Crystal record: Nd3MnBi5 (P63/mcm)

The starting structure is Materials Project mp-569606.

Method
VASP relaxed the atoms and the lattice in PBE, with PBE PAW potentials (Mn_pv, Nd_3, Bi), a 520 eV cutoff, Gaussian smearing of 0.1 eV and 3×3×4 k-points along the computed cell's own vectors. The spins are collinear and spin–orbit coupling is left out, so no moment has an orbital part. An atom's moment is the part within a sphere round it, so the atoms' moments needn't add up to the cell's. In a test, such moments on V to Ni lay typically 0.2 to 0.4 μB from measured ordered moments. In a test, a search of spin orders like the one below ended with antiparallel spins for three in four known antiferromagnets, and with parallel ones for seven in eight ferromagnets.

Computing times, on virtual CPUs of a shared server
Method | k-points | Work | Runs | Total CPU time
PBE (VASP) | 3×3×4 | 1 cell of 18 atoms, relaxed | 4 | 87 min
A total includes any relaxation, mostly from another method's geometry, and further runs for band edges, spin states, other properties or references, whose cells and meshes can differ.

The 4f electrons of Nd are frozen in the core, as in Nd³⁺, so no computed moment includes theirs. By Hund's rules the free ion has 3.27 μB, from spin and orbit together, and a crystal's field can lower that. The PBE formation energy is against the pure elements, each relaxed by the same method, and has no fitted corrections. In a test on known compounds, such values lay typically 0.05 eV per atom from measured enthalpies, and over 0.18 in one case of ten. It doesn't show whether the crystal is stable against other compounds.

Structure
The crystal is hexagonal, P63/mcm (No. 193), with a = 9.641 Å, c = 6.562 Å. These and the sites are of the conventional cell, and the computed one has 18 atoms.

Element | Site | Position | Spin moment in PBE, without the 4f electrons of Nd (μB)
Mn | 2b | 0, 0, 0 | 3.65
Nd | 6g | 0, 0.6189, 1/4 | 0.01
Bi | 4d | 1/3, 2/3, 0 | −0.06
Bi | 6g | 0, 0.2530, 1/4 | −0.10

Results
Property | Method and value
Net spin moment of the 18-atom cell, without the 4f electrons of Nd | PBE gives 6.88 μB
Formation energy | PBE gives −0.537 eV/atom
Volume | PBE gives 29.34 Å³ per atom

In PBE the state given has parallel spins, and no gap or one of under 0.1 eV. Its spins started with sizes of 4 μB on Mn. The crystal was first relaxed from a start with parallel spins, and one other pattern of signs was then tried at that geometry. The first state is the one given. The other had antiparallel spins that cancel, and lay 54 meV per atom of Mn above it. An order that wasn't tried may lie lower. The relaxation kept the symmetry of the atoms and their starting spins. Any distortions of under 0.02 Å were then averaged out.

Experiment
The measured lattice constant a is 9.5438 Å at 193 K (Zelinska and Mar, 2007), while PBE gives 9.641 Å. The measured lattice constant c is 6.4089 Å at 193 K (Zelinska and Mar, 2007), while PBE gives 6.562 Å.